Relaxed structures: Al5AsSb4

Hydrostatic pressure was applied to Al5AsSb4. The atoms and the lattice relaxed at each pressure.

Al5AsSb4 (R3m), at 0.5 GPa, relaxed in r2SCAN (VASP):
{"group": "R3m", "cell": {"a": 4.291, "c": 52.581}, "sites": [["Al", "3a", 0, 0, 0.0016], ["Al", "3a", 0, 0, 0.1984], ["Al", "3a", 0, 0, 0.4032], ["Al", "3a", 0, 0, 0.6], ["Al", "3a", 0, 0, 0.7967], ["As", "3a", 0, 0, 0.7499], ["Sb", "3a", 0, 0, 0.1477], ["Sb", "3a", 0, 0, 0.3525], ["Sb", "3a", 0, 0, 0.5493], ["Sb", "3a", 0, 0, 0.9509]]}

Al5AsSb4 (R3m), at 0.5 GPa, relaxed in PBEsol (VASP):
{"group": "R3m", "cell": {"a": 4.283, "c": 52.462}, "sites": [["Al", "3a", 0, 0, 0.0016], ["Al", "3a", 0, 0, 0.1984], ["Al", "3a", 0, 0, 0.4032], ["Al", "3a", 0, 0, 0.6], ["Al", "3a", 0, 0, 0.7967], ["As", "3a", 0, 0, 0.7497], ["Sb", "3a", 0, 0, 0.1477], ["Sb", "3a", 0, 0, 0.3525], ["Sb", "3a", 0, 0, 0.5493], ["Sb", "3a", 0, 0, 0.9509]]}

Al5AsSb4 (R3m), at 1 GPa, relaxed in r2SCAN (VASP):
{"group": "R3m", "cell": {"a": 4.279, "c": 52.444}, "sites": [["Al", "3a", 0, 0, 0.0016], ["Al", "3a", 0, 0, 0.1984], ["Al", "3a", 0, 0, 0.4032], ["Al", "3a", 0, 0, 0.6], ["Al", "3a", 0, 0, 0.7967], ["As", "3a", 0, 0, 0.7498], ["Sb", "3a", 0, 0, 0.1477], ["Sb", "3a", 0, 0, 0.3525], ["Sb", "3a", 0, 0, 0.5493], ["Sb", "3a", 0, 0, 0.9509]]}

Al5AsSb4 (R3m), at 1 GPa, relaxed in PBEsol (VASP):
{"group": "R3m", "cell": {"a": 4.271, "c": 52.32}, "sites": [["Al", "3a", 0, 0, 0.0016], ["Al", "3a", 0, 0, 0.1984], ["Al", "3a", 0, 0, 0.4032], ["Al", "3a", 0, 0, 0.6], ["Al", "3a", 0, 0, 0.7967], ["As", "3a", 0, 0, 0.7497], ["Sb", "3a", 0, 0, 0.1477], ["Sb", "3a", 0, 0, 0.3525], ["Sb", "3a", 0, 0, 0.5493], ["Sb", "3a", 0, 0, 0.9509]]}

Al5AsSb4 (R3m), at 1.5 GPa, relaxed in r2SCAN (VASP):
{"group": "R3m", "cell": {"a": 4.268, "c": 52.312}, "sites": [["Al", "3a", 0, 0, 0.0016], ["Al", "3a", 0, 0, 0.1984], ["Al", "3a", 0, 0, 0.4032], ["Al", "3a", 0, 0, 0.6], ["Al", "3a", 0, 0, 0.7967], ["As", "3a", 0, 0, 0.7498], ["Sb", "3a", 0, 0, 0.1477], ["Sb", "3a", 0, 0, 0.3525], ["Sb", "3a", 0, 0, 0.5493], ["Sb", "3a", 0, 0, 0.9509]]}

Al5AsSb4 (R3m), at 1.5 GPa, relaxed in PBEsol (VASP):
{"group": "R3m", "cell": {"a": 4.259, "c": 52.182}, "sites": [["Al", "3a", 0, 0, 0.0016], ["Al", "3a", 0, 0, 0.1984], ["Al", "3a", 0, 0, 0.4033], ["Al", "3a", 0, 0, 0.6], ["Al", "3a", 0, 0, 0.7967], ["As", "3a", 0, 0, 0.7497], ["Sb", "3a", 0, 0, 0.1477], ["Sb", "3a", 0, 0, 0.3525], ["Sb", "3a", 0, 0, 0.5493], ["Sb", "3a", 0, 0, 0.9509]]}

Al5AsSb4 (R3m), at 2 GPa, relaxed in r2SCAN (VASP):
{"group": "R3m", "cell": {"a": 4.257, "c": 52.185}, "sites": [["Al", "3a", 0, 0, 0.0016], ["Al", "3a", 0, 0, 0.1983], ["Al", "3a", 0, 0, 0.4032], ["Al", "3a", 0, 0, 0.6], ["Al", "3a", 0, 0, 0.7966], ["As", "3a", 0, 0, 0.7498], ["Sb", "3a", 0, 0, 0.1477], ["Sb", "3a", 0, 0, 0.3525], ["Sb", "3a", 0, 0, 0.5493], ["Sb", "3a", 0, 0, 0.9509]]}

Al5AsSb4 (R3m), at 2 GPa, relaxed in PBEsol (VASP):
{"group": "R3m", "cell": {"a": 4.247, "c": 52.05}, "sites": [["Al", "3a", 0, 0, 0.0016], ["Al", "3a", 0, 0, 0.1983], ["Al", "3a", 0, 0, 0.4033], ["Al", "3a", 0, 0, 0.6], ["Al", "3a", 0, 0, 0.7966], ["As", "3a", 0, 0, 0.7496], ["Sb", "3a", 0, 0, 0.1477], ["Sb", "3a", 0, 0, 0.3526], ["Sb", "3a", 0, 0, 0.5493], ["Sb", "3a", 0, 0, 0.9509]]}
